Ca6CTeCl6 (P4/mmm)

The starting structure is that of Ca3AsCl3 (Pm-3m), with As replaced by equal parts of C and Te in one ordered arrangement.

Structure relaxed by r2SCAN in the program VASP. Relaxed separately: PBEsol (GPAW) and the machine-learned potential PET-OMat-S.

Computing times, on virtual CPUs of a shared AMD EPYC server
Method | k-points | One run
r2SCAN (VASP) | 5×5×3 | not given
PBEsol (GPAW) | 5×5×3 | 8.8 min on 2 CPUs
r2SCAN+rVV10 (VASP) | 5×5×3 | not given
MS-B86bl (VASP) | 5×5×3 | not given
PET-OMat-S | n/a | under 1 s on 1 CPU
One run is the wall time to compute the 14-atom cell from scratch, at fixed geometry with those k-points, plus any analysis of its bands, orbitals and charges, which differs between methods.

A machine-learned potential finds that this structure, once disturbed, distorts and gains at least 6 meV per atom. The formation energy's elemental references include diamond-cubic C. Optical values are for the mean permittivity over polarisations, from direct transitions, broadened by 0.1 eV or more, and lack excitons, local fields and phonons. They have a k-mesh of their own (8×8×4), which can leave them a few per cent off. In tests on transparent crystals, the index at 589 nm was typically 11% too high in PBEsol and 6% too high in r2SCAN. In tests on known crystals, the index and extinction at 193 nm were typically 0.1 off, and at times 0.6.

Formation energy (eV/atom): r2SCAN gives −1.967, PBEsol gives −1.741, PET-OMat-S gives −1.812
Volume per atom (Å³): r2SCAN gives 26.61, PBEsol gives 25.65, PET-OMat-S gives 27.13
Reflectance at 589 nm (%): r2SCAN gives 13.4, PBEsol gives 16.0
Refractive index at 589 nm: r2SCAN gives 2.08, PBEsol gives 2.21
Extinction coefficient at 193 nm: r2SCAN gives 0.76, PBEsol gives 0.98

It has no band gap in r2SCAN.

At 0 K, PET-OMat-S finds it unstable, with imaginary vibration at the zone centre (down to 148i cm⁻¹).

The crystal is tetragonal (P4/mmm). Its primitive cell in extended XYZ format, in Å:
14
Lattice="5.7395 0 0 0 5.7395 0 0 0 11.3111" pbc="T T T"
C 0 0 5.656
Cl 0 2.87 2.775
Cl 2.87 0 2.775
Cl 2.87 2.87 0
Cl 0 2.87 8.536
Cl 2.87 0 8.536
Cl 2.87 2.87 5.656
Ca 0 0 3.294
Ca 2.87 0 0
Ca 0 2.87 0
Ca 0 0 8.017
Ca 2.87 0 5.656
Ca 0 2.87 5.656
Te 0 0 0